Relaxed structures: SnGeSeTe

Sheets with different numbers of (001) layers were taken from layered SnGeSeTe, stacked as in the bulk. Indices refer to the conventional cell of the ordered crystal (Pm). Each sheet stands free in vacuum, and its atoms and in-plane lattice relaxed.

A sheet of SnGeSeTe (Pm), 1 layer, relaxed in rev-vdW-DF2 (Quantum ESPRESSO):
8
Lattice="4.2161 0 0 0 4.5548 0 0 0 21.9564" pbc="T T F"
Ge 0 2.692 6.521
Se 2.108 4.378 6.552
Se 0 2.244 9.022
Sn 2.108 0.334 9.234
Te 2.108 2.314 12.292
Ge 0 4.219 12.43
Sn 2.108 2.076 15.201
Te 0 4.518 15.182
